Relaxed structures: Sc3SnB

In Sc3SnB at 6 GPa, every Sn atom was replaced by Cd, Tl or Pb. Each began in the structure of Sc3SnB, and the atoms and the lattice relaxed at 6 GPa within its symmetry.

Sc3SnB (Pm-3m), at 6 GPa, relaxed in LDA (GPAW):
{"group": "Pm-3m", "cell": {"a": 4.464}, "sites": [["B", "1b", 0.5, 0.5, 0.5], ["Sc", "3c", 0, 0.5, 0.5], ["Sn", "1a", 0, 0, 0]]}

Sc3SnB (Pm-3m), at 6 GPa, relaxed in r2SCAN+rVV10 (VASP):
{"group": "Pm-3m", "cell": {"a": 4.55}, "sites": [["B", "1b", 0.5, 0.5, 0.5], ["Sc", "3c", 0, 0.5, 0.5], ["Sn", "1a", 0, 0, 0]]}

Sc3CdB (Pm-3m), at 6 GPa, relaxed in r2SCAN+rVV10 (VASP):
{"group": "Pm-3m", "cell": {"a": 4.589}, "sites": [["B", "1b", 0.5, 0.5, 0.5], ["Cd", "1a", 0, 0, 0], ["Sc", "3c", 0, 0.5, 0.5]]}

Sc3TlB (Pm-3m), at 6 GPa, relaxed in r2SCAN (VASP):
{"group": "Pm-3m", "cell": {"a": 4.581}, "sites": [["B", "1b", 0.5, 0.5, 0.5], ["Sc", "3c", 0, 0.5, 0.5], ["Tl", "1a", 0, 0, 0]]}

Sc3TlB (Pm-3m), at 6 GPa, relaxed in PBEsol (VASP):
{"group": "Pm-3m", "cell": {"a": 4.536}, "sites": [["B", "1b", 0.5, 0.5, 0.5], ["Sc", "3c", 0, 0.5, 0.5], ["Tl", "1a", 0, 0, 0]]}

Sc3TlB (Pm-3m), at 6 GPa, relaxed in LDA (GPAW):
{"group": "Pm-3m", "cell": {"a": 4.482}, "sites": [["B", "1b", 0.5, 0.5, 0.5], ["Sc", "3c", 0, 0.5, 0.5], ["Tl", "1a", 0, 0, 0]]}

Sc3TlB (Pm-3m), at 6 GPa, relaxed in r2SCAN+rVV10 (VASP):
{"group": "Pm-3m", "cell": {"a": 4.57}, "sites": [["B", "1b", 0.5, 0.5, 0.5], ["Sc", "3c", 0, 0.5, 0.5], ["Tl", "1a", 0, 0, 0]]}

Sc3PbB (Pm-3m), at 6 GPa, relaxed in r2SCAN (VASP):
{"group": "Pm-3m", "cell": {"a": 4.58}, "sites": [["B", "1b", 0.5, 0.5, 0.5], ["Pb", "1a", 0, 0, 0], ["Sc", "3c", 0, 0.5, 0.5]]}

Sc3PbB (Pm-3m), at 6 GPa, relaxed in PBEsol (VASP):
{"group": "Pm-3m", "cell": {"a": 4.535}, "sites": [["B", "1b", 0.5, 0.5, 0.5], ["Pb", "1a", 0, 0, 0], ["Sc", "3c", 0, 0.5, 0.5]]}

Sc3PbB (Pm-3m), at 6 GPa, relaxed in LDA (GPAW):
{"group": "Pm-3m", "cell": {"a": 4.484}, "sites": [["B", "1b", 0.5, 0.5, 0.5], ["Pb", "1a", 0, 0, 0], ["Sc", "3c", 0, 0.5, 0.5]]}

Sc3PbB (Pm-3m), at 6 GPa, relaxed in r2SCAN+rVV10 (VASP):
{"group": "Pm-3m", "cell": {"a": 4.569}, "sites": [["B", "1b", 0.5, 0.5, 0.5], ["Pb", "1a", 0, 0, 0], ["Sc", "3c", 0, 0.5, 0.5]]}
